Orthorhombic SrPbTi2O6 from first principles

This crystal was derived from SrPbRu2O6 (Pmn21; itself made from SrRuO3 by substitution) by replacing Ru by Ti.

PBE: plane-wave DFT (our DFT code), gave the structure
HSE06: hybrid DFT (our DFT code), at the PBE geometry
LDA+U: plane-wave DFT (VASP; U = 3 eV on Ti d), at the PBE geometry
PBE+U: local-orbital DFT (SIESTA; U = 2.5 eV on Ti 3d), at the PBE geometry

Computing times, on virtual CPUs of a shared Intel Xeon (Granite Rapids) server
Method | k-points | One run
PBE (our DFT code) | 3×4×4 | 44 s on 1 CPU
LDA+U (VASP) | 3×4×4 | not given
PBE+U (SIESTA) | 3×4×4 | not given
r2SCAN (our DFT code) | 3×4×4 | 82 s on 1 CPU
HSE06 (our DFT code) | 2×2×2 | 3.6 min on 1 CPU
One run is the wall time to compute the 20-atom cell from scratch, at fixed geometry with those k-points, plus any analysis of its bands, orbitals and charges, which differs between methods.

Spin-orbit coupling is left out of the properties listed below, though the crystal holds Pb. A review of the runs doubts the band gap from HSE06 (our DFT code), as the step to a band edge, which was taken from another method's bands, may not hold here.

Orthorhombic, Imm2 (No. 44), with a = 5.643 Å, b = 7.831 Å, c = 5.723 Å
O 8e (0.249, 0.246, 0.017), 2b (0, 1/2, 0.270), 2a (0, 0, 0.274)
Sr 2a (0, 0, 0.725)
Ti 4d (0, 0.248, 0.227)
Pb 2b (1/2, 0, 0.207)

Pb has 5 O at 2.50 to 2.62 Å.

Band gap (eV): PBE gives 2.39, HSE06 gives 3.60, LDA+U gives 2.60, PBE+U gives 2.63
Formation energy (eV/atom): PBE gives −2.716
Volume per atom (Å³): PBE gives 12.65
Harmonic-mean electron mass (m_e): PBE gives 0.822, LDA+U gives 0.838, PBE+U gives 0.867

In PBE the valence edge is mainly O p; the conduction edge is mainly Ti d.

At 0 K, PBE finds it unstable, with imaginary vibration at the zone centre (down to 32i cm⁻¹).